Trigonal Zr5S7Se3 from first principles

This crystal was built from Hf5S7Se3 (P3m1; itself made from HfS2 by substitution) by replacing Hf by Zr.

Structure relaxed by PBE+D3(BJ) in a DFT program. Also run on that structure: r2SCAN+D3(BJ).

Computing times, on virtual CPUs of a shared Intel Xeon (Granite Rapids) server
Method | k-points | One run
PBE+D3(BJ) | 10×10×1 | 2.3 min on 1 CPU
r2SCAN+D3(BJ) | 10×10×1 | 94 s on 1 CPU
One run is the wall time to compute the 15-atom cell from scratch, at fixed geometry with those k-points, plus any analysis of its bands, orbitals and charges, which differs between methods.

The formation energy's elemental references include the S8 molecule.

data_Zr5S7Se3
_symmetry_space_group_name_H-M 'P3m1'
_symmetry_Int_Tables_number 156
_cell_length_a 3.663
_cell_length_b 3.663
_cell_length_c 29.106
_cell_angle_alpha 90
_cell_angle_beta 90
_cell_angle_gamma 120
loop_
_atom_site_label
_atom_site_fract_x
_atom_site_fract_y
_atom_site_fract_z
S1 0 0 0.8536
S2 0.3333 0.6667 0.95
S3 0.3333 0.6667 0.7541
S4 0.3333 0.6667 0.5512
S5 0 0 0.2453
S6 0 0 0.0494
S7 0.3333 0.6667 0.1458
Se1 0 0 0.6568
Se2 0 0 0.4543
Se3 0.3333 0.6667 0.3422
Zr1 0.6667 0.3333 0.9997
Zr2 0.6667 0.3333 0.8039
Zr3 0.6667 0.3333 0.6
Zr4 0.6667 0.3333 0.3983
Zr5 0.6667 0.3333 0.1955

Band gap (eV): PBE+D3(BJ) gives 0.02, r2SCAN+D3(BJ) gives 0.28
Formation energy (eV/atom): PBE+D3(BJ) gives −1.575
Volume per atom (Å³): PBE+D3(BJ) gives 22.55